Relaxed structures: Sr5Ca3

In Sr5Ca3, one Ca atom in 12 (next to 2 Ca and 10 Sr) was replaced by Zr, Ba or La. All runs used one cell of 32 atoms, in which the atoms and the lattice relaxed.

Sr5Ca3 (I4/mmm), relaxed in r2SCAN+D4 (VASP):
{"group": "I4/mmm", "cell": {"a": 8.545, "c": 11.159}, "sites": [["Ca", "2b", 0, 0, 0.5], ["Ca", "4c", 0, 0.5, 0], ["Sr", "2a", 0, 0, 0], ["Sr", "8f", 0.25, 0.25, 0.25]]}

Zr substituting for Ca (next to 2 Ca and 10 Sr) in Sr5Ca3 (I4/mmm), 1 in 12, relaxed in PBE (Quantum ESPRESSO):
{"group": "Fmmm", "cell": {"a": 16.467, "b": 16.477, "c": 22.886}, "sites": [["Ca", "4b", 0, 0, 0.5], ["Ca", "8c", 0, 0.25, 0.25], ["Ca", "8e", 0.25, 0.25, 0], ["Ca", "8f", 0.25, 0.25, 0.25], ["Ca", "8g", 0.2389, 0, 0], ["Ca", "8i", 0, 0, 0.2534], ["Sr", "8d", 0.25, 0, 0.25], ["Sr", "8h", 0, 0.2397, 0], ["Sr", "32p", 0.1204, 0.1203, 0.1216], ["Sr", "32p", 0.1261, 0.1263, 0.377], ["Zr", "4a", 0, 0, 0]]}

Ba substituting for Ca (next to 2 Ca and 10 Sr) in Sr5Ca3 (I4/mmm), 1 in 12, relaxed in PBE (Quantum ESPRESSO):
{"group": "Fmmm", "cell": {"a": 16.714, "b": 16.733, "c": 23.068}, "sites": [["Ba", "4a", 0, 0, 0], ["Ca", "4b", 0, 0, 0.5], ["Ca", "8c", 0, 0.25, 0.25], ["Ca", "8e", 0.25, 0.25, 0], ["Ca", "8f", 0.25, 0.25, 0.25], ["Ca", "8g", 0.2449, 0, 0.5], ["Ca", "8i", 0, 0, 0.2482], ["Sr", "8d", 0.25, 0, 0.25], ["Sr", "8h", 0, 0.2453, 0.5], ["Sr", "32p", 0.1244, 0.1245, 0.3738], ["Sr", "32p", 0.1272, 0.1275, 0.1267]]}

La substituting for Ca (next to 2 Ca and 10 Sr) in Sr5Ca3 (I4/mmm), 1 in 12, relaxed in PBE (Quantum ESPRESSO) (doubtful):
{"group": "Fmmm", "cell": {"a": 16.592, "b": 16.621, "c": 23.012}, "sites": [["Ca", "4b", 0, 0, 0.5], ["Ca", "8c", 0, 0.25, 0.25], ["Ca", "8e", 0.25, 0.25, 0], ["Ca", "8f", 0.25, 0.25, 0.25], ["Ca", "8g", 0.2479, 0, 0], ["Ca", "8i", 0, 0, 0.2506], ["La", "4a", 0, 0, 0], ["Sr", "8d", 0.25, 0, 0.25], ["Sr", "8h", 0, 0.2484, 0], ["Sr", "32p", 0.1241, 0.1243, 0.1244], ["Sr", "32p", 0.1252, 0.1253, 0.3751]]}

La substituting for Ca (next to 2 Ca and 10 Sr) in Sr5Ca3 (I4/mmm), 1 in 12, relaxed in r2SCAN+D4 (VASP):
{"group": "Fmmm", "cell": {"a": 16.975, "b": 17.003, "c": 22.47}, "sites": [["Ca", "4b", 0, 0, 0.5], ["Ca", "8c", 0, 0.25, 0.25], ["Ca", "8e", 0.25, 0.25, 0], ["Ca", "8f", 0.25, 0.25, 0.25], ["Ca", "8g", 0.2475, 0, 0], ["Ca", "8i", 0, 0, 0.25], ["La", "4a", 0, 0, 0], ["Sr", "8d", 0.25, 0, 0.25], ["Sr", "8h", 0, 0.2489, 0], ["Sr", "32p", 0.1242, 0.1245, 0.1246], ["Sr", "32p", 0.1252, 0.1251, 0.3751]]}
